Crystal record: ZrTi3B2 (P1)

ZrTi3B2 was built from Zr2B (C2/m) by replacing 75% of the Zr by Ti in an ordered pattern, then rearranging the Ti and Zr atoms into a pattern of space group P1.

r2SCAN: meta-GGA DFT (our DFT code), gave the structure
HSE06: hybrid DFT (our DFT code), at the r2SCAN geometry
PBEsol: plane-wave DFT (our DFT code), relaxed for itself

Computing times, on virtual CPUs of a shared AMD EPYC server
Method | k-points | One run
r2SCAN (our DFT code) | 7×7×6 | 4.2 min on 1 CPU
r2SCAN (VASP) | 7×7×6 | not given
PBEsol (our DFT code) | 7×7×6 | 2.6 min on 1 CPU
OFR2 (VASP) | 7×7×6 | not given
r2SCAN (our DFT code, second run) | 7×7×6 | 3 min on 1 CPU
HSE06 (our DFT code) | 7×7×6 | 5.5 min on 8 CPUs
HISS (our DFT code) | 7×7×6 | 5.3 min on 8 CPUs
One run is the wall time to compute the 12-atom cell from scratch, at fixed geometry with those k-points, plus any analysis of its bands, orbitals and charges, which differs between methods.

HSE06 tends to make a metal's bands too wide and its moments too large, so a GGA is often nearer to measurement. The density of states is a broadened average over interpolated bands, and can be 20% or more from the value at the Fermi level itself.

The crystal is triclinic (P1). Its primitive cell in extended XYZ format, in Å:
12
Lattice="-0.8733 3.0901 4.5938 0.8511 3.0936 -4.6004 -5.9209 -1.5252 0.0228" pbc="T T T"
B -2.412 1.561 -1.885
B -3.265 1.553 2.72
B -2.61 3.101 -2.838
B -3.495 3.098 1.801
Ti -4.373 1.556 -3.2
Ti -5.2 1.538 1.302
Ti -0.715 3.094 -1.395
Ti -1.968 4.668 0.734
Ti -1.971 1.538 0.753
Ti -3.845 0.005 -0.745
Zr -1.462 3.134 3.233
Zr -3.941 3.104 -0.744

Property | Method and value
Formation energy (eV/atom) | r2SCAN gives −0.509, PBEsol gives −0.504
Volume per atom (Å³) | r2SCAN gives 14.03, PBEsol gives 13.65
Density of states within 0.4 eV of E_F (states/eV per atom) | r2SCAN gives 0.73, HSE06 gives 0.47, PBEsol gives 0.80

It has no band gap in r2SCAN, and the states at the Fermi level are mainly Ti d. It has none in HSE06 or HISS either.

At 0 K, PBEsol finds no imaginary vibration at the zone centre. In r2SCAN another ordering, of space group P-1, lies 29 meV/atom lower.